Relaxed structures: Zr2TiS3Se3

In Zr2TiS3Se3, a fraction x of the Zr atoms was replaced by Hf. Every composition used one cell of 9 atoms with 2 of these sites, and the atoms and the lattice relaxed.

Zr2TiS3Se3 (R3), relaxed in rev-vdW-DF2 (VASP):
{"group": "R3", "cell": {"a": 6.292, "c": 17.797}, "sites": [["S", "9b", 0.0001, 0.318, 0.4157], ["Se", "9b", 0.0098, 0.6668, 0.9128], ["Ti", "3a", 0, 0, 0.3356], ["Zr", "3a", 0, 0, 0.006], ["Zr", "3a", 0, 0, 0.6726]]}

HfZrTiS3Se3 (R3), relaxed in rev-vdW-DF2 (VASP):
{"group": "R3", "cell": {"a": 6.27, "c": 17.819}, "sites": [["Hf", "3a", 0, 0, 0.0051], ["S", "9b", 0.0158, 0.3447, 0.0822], ["Se", "9b", 0.0095, 0.668, 0.9132], ["Ti", "3a", 0, 0, 0.3357], ["Zr", "3a", 0, 0, 0.6732]]}

Hf2TiS3Se3 (R3), relaxed in HSE06+D3 (VASP) (doubtful: two programs disagree under rev-vdW-DF2):
{"group": "R3", "cell": {"a": 6.243, "c": 18.374}, "sites": [["Hf", "3a", 0, 0, 0.3283], ["Hf", "3a", 0, 0, 0.9948], ["S", "9b", 0.0123, 0.3454, 0.2548], ["Se", "9b", 0.0002, 0.6761, 0.7493], ["Ti", "3a", 0, 0, 0.6645]]}

Hf2TiS3Se3 (R3), relaxed in r2SCAN+D3(BJ) (VASP) (doubtful: two programs disagree under rev-vdW-DF2):
{"group": "R3", "cell": {"a": 6.264, "c": 17.938}, "sites": [["Hf", "3a", 0, 0, 0.328], ["Hf", "3a", 0, 0, 0.9945], ["S", "9b", 0.0112, 0.3442, 0.2529], ["Se", "9b", 0.0003, 0.6747, 0.7513], ["Ti", "3a", 0, 0, 0.6647]]}
